Relaxed structures: CoNi4Si10

A uniaxial stress strained CoNi4Si10 along [0001]. Positive strain is tensile. Indices refer to the conventional cell of the ordered crystal (R-3m). On the cubic axes of the simpler crystal in which Co and Ni aren't told apart, [0001] is of the type <111>. The atoms and the rest of the lattice relaxed, so that the only stress is the imposed one.

CoNi4Si10 (R-3m), -1.5% uniaxial strain along [0001], relaxed in PBE (Quantum ESPRESSO):
{"group": "R-3m", "cell": {"a": 3.847, "c": 46.205}, "sites": [["Co", "3b", 0, 0, 0.5], ["Ni", "6c", 0, 0, 0.1], ["Ni", "6c", 0, 0, 0.2999], ["Si", "6c", 0, 0, 0.0499], ["Si", "6c", 0, 0, 0.1513], ["Si", "6c", 0, 0, 0.2491], ["Si", "6c", 0, 0, 0.3504], ["Si", "6c", 0, 0, 0.4509]]}

CoNi4Si10 (R-3m), -1.5% uniaxial strain along [0001], relaxed in LDA (SIESTA):
{"group": "R-3m", "cell": {"a": 3.788, "c": 45.507}, "sites": [["Co", "3b", 0, 0, 0.5], ["Ni", "6c", 0, 0, 0.1], ["Ni", "6c", 0, 0, 0.2999], ["Si", "6c", 0, 0, 0.0499], ["Si", "6c", 0, 0, 0.1512], ["Si", "6c", 0, 0, 0.2492], ["Si", "6c", 0, 0, 0.3504], ["Si", "6c", 0, 0, 0.4509]]}

CoNi4Si10 (R-3m), -0.75% uniaxial strain along [0001], relaxed in PBE (Quantum ESPRESSO):
{"group": "R-3m", "cell": {"a": 3.841, "c": 46.557}, "sites": [["Co", "3b", 0, 0, 0.5], ["Ni", "6c", 0, 0, 0.1], ["Ni", "6c", 0, 0, 0.2999], ["Si", "6c", 0, 0, 0.0501], ["Si", "6c", 0, 0, 0.1512], ["Si", "6c", 0, 0, 0.2492], ["Si", "6c", 0, 0, 0.3503], ["Si", "6c", 0, 0, 0.4511]]}

CoNi4Si10 (R-3m), -0.75% uniaxial strain along [0001], relaxed in LDA (SIESTA):
{"group": "R-3m", "cell": {"a": 3.781, "c": 45.854}, "sites": [["Co", "3b", 0, 0, 0.5], ["Ni", "6c", 0, 0, 0.1], ["Ni", "6c", 0, 0, 0.2999], ["Si", "6c", 0, 0, 0.0501], ["Si", "6c", 0, 0, 0.1511], ["Si", "6c", 0, 0, 0.2493], ["Si", "6c", 0, 0, 0.3503], ["Si", "6c", 0, 0, 0.4511]]}

CoNi4Si10 (R-3m), +0.75% uniaxial strain along [0001], relaxed in PBE (Quantum ESPRESSO):
{"group": "R-3m", "cell": {"a": 3.825, "c": 47.261}, "sites": [["Co", "3b", 0, 0, 0.5], ["Ni", "6c", 0, 0, 0.1], ["Ni", "6c", 0, 0, 0.2999], ["Si", "6c", 0, 0, 0.0504], ["Si", "6c", 0, 0, 0.1509], ["Si", "6c", 0, 0, 0.2495], ["Si", "6c", 0, 0, 0.35], ["Si", "6c", 0, 0, 0.4515]]}

CoNi4Si10 (R-3m), +0.75% uniaxial strain along [0001], relaxed in LDA (SIESTA):
{"group": "R-3m", "cell": {"a": 3.768, "c": 46.547}, "sites": [["Co", "3b", 0, 0, 0.5], ["Ni", "6c", 0, 0, 0.1], ["Ni", "6c", 0, 0, 0.2999], ["Si", "6c", 0, 0, 0.0504], ["Si", "6c", 0, 0, 0.1509], ["Si", "6c", 0, 0, 0.2495], ["Si", "6c", 0, 0, 0.35], ["Si", "6c", 0, 0, 0.4514]]}

CoNi4Si10 (R-3m), +1.5% uniaxial strain along [0001], relaxed in PBE (Quantum ESPRESSO):
{"group": "R-3m", "cell": {"a": 3.818, "c": 47.612}, "sites": [["Co", "3b", 0, 0, 0.5], ["Ni", "6c", 0, 0, 0.1001], ["Ni", "6c", 0, 0, 0.2999], ["Si", "6c", 0, 0, 0.0506], ["Si", "6c", 0, 0, 0.1508], ["Si", "6c", 0, 0, 0.2496], ["Si", "6c", 0, 0, 0.3498], ["Si", "6c", 0, 0, 0.4516]]}

CoNi4Si10 (R-3m), +1.5% uniaxial strain along [0001], relaxed in LDA (SIESTA):
{"group": "R-3m", "cell": {"a": 3.761, "c": 46.893}, "sites": [["Co", "3b", 0, 0, 0.5], ["Ni", "6c", 0, 0, 0.1001], ["Ni", "6c", 0, 0, 0.2999], ["Si", "6c", 0, 0, 0.0506], ["Si", "6c", 0, 0, 0.1508], ["Si", "6c", 0, 0, 0.2496], ["Si", "6c", 0, 0, 0.3498], ["Si", "6c", 0, 0, 0.4516]]}

CoNi4Si10 (R-3m), +1.5% uniaxial strain along [0001], other dimensions held, relaxed in PBE (Quantum ESPRESSO):
{"group": "R-3m", "cell": {"a": 3.832, "c": 47.612}, "sites": [["Co", "3b", 0, 0, 0.5], ["Ni", "6c", 0, 0, 0.1001], ["Ni", "6c", 0, 0, 0.2999], ["Si", "6c", 0, 0, 0.0506], ["Si", "6c", 0, 0, 0.1509], ["Si", "6c", 0, 0, 0.2495], ["Si", "6c", 0, 0, 0.3499], ["Si", "6c", 0, 0, 0.4516]]}

CoNi4Si10 (R-3m), +1.5% uniaxial strain along [0001], other dimensions held, relaxed in LDA (SIESTA):
{"group": "R-3m", "cell": {"a": 3.774, "c": 46.893}, "sites": [["Co", "3b", 0, 0, 0.5], ["Ni", "6c", 0, 0, 0.1001], ["Ni", "6c", 0, 0, 0.2999], ["Si", "6c", 0, 0, 0.0505], ["Si", "6c", 0, 0, 0.1509], ["Si", "6c", 0, 0, 0.2496], ["Si", "6c", 0, 0, 0.3499], ["Si", "6c", 0, 0, 0.4515]]}
